Relaxed structures: Pd2AuTe6

The Pd and Au atoms of Pd2AuTe6 were arranged in different patterns on the sites that they share. All patterns used one cell of 18 atoms with 6 of these sites, and the atoms and the lattice relaxed.

Pd2AuTe6 (P-31m), P-31m order with 67% unlike pairs, relaxed in r2SCAN (our DFT code):
{"group": "P-31m", "cell": {"a": 7.131, "c": 5.186}, "sites": [["Au", "1a", 0, 0, 0], ["Pd", "2c", "1/3", "2/3", 0], ["Te", "6k", 0, 0.3446, 0.2716]]}

Pd2AuTe6 (P-31m), P-31m order with 67% unlike pairs, relaxed in PBEsol (VASP):
{"group": "P-31m", "cell": {"a": 7.075, "c": 5.057}, "sites": [["Au", "1a", 0, 0, 0], ["Pd", "2c", "1/3", "2/3", 0], ["Te", "6k", 0, 0.344, 0.2747]]}

Pd2AuTe6 (P-31c), relaxed in PBEsol (VASP):
{"group": "P-31c", "cell": {"a": 7.07, "c": 10.111}, "sites": [["Au", "2c", "1/3", "2/3", 0.25], ["Pd", "2a", 0, 0, 0.25], ["Pd", "2d", "1/3", "2/3", 0.75], ["Te", "12i", 0.0108, 0.3332, 0.8874]]}

Pd2AuTe6 (P-31m), P-31m order with 33% unlike pairs, relaxed in r2SCAN (our DFT code):
{"group": "P-31m", "cell": {"a": 7.123, "c": 10.377}, "sites": [["Au", "2d", "1/3", "2/3", 0.5], ["Pd", "1a", 0, 0, 0], ["Pd", "1b", 0, 0, 0.5], ["Pd", "2c", "1/3", "2/3", 0], ["Te", "6k", 0, 0.3225, 0.6403], ["Te", "6k", 0, 0.3323, 0.1315]]}

Pd2AuTe6 (P-31m), P-31m order with 33% unlike pairs, relaxed in PBEsol (VASP):
{"group": "P-31m", "cell": {"a": 7.067, "c": 10.116}, "sites": [["Au", "2d", "1/3", "2/3", 0.5], ["Pd", "1a", 0, 0, 0], ["Pd", "1b", 0, 0, 0.5], ["Pd", "2c", "1/3", "2/3", 0], ["Te", "6k", 0, 0.3227, 0.6421], ["Te", "6k", 0, 0.333, 0.1329]]}
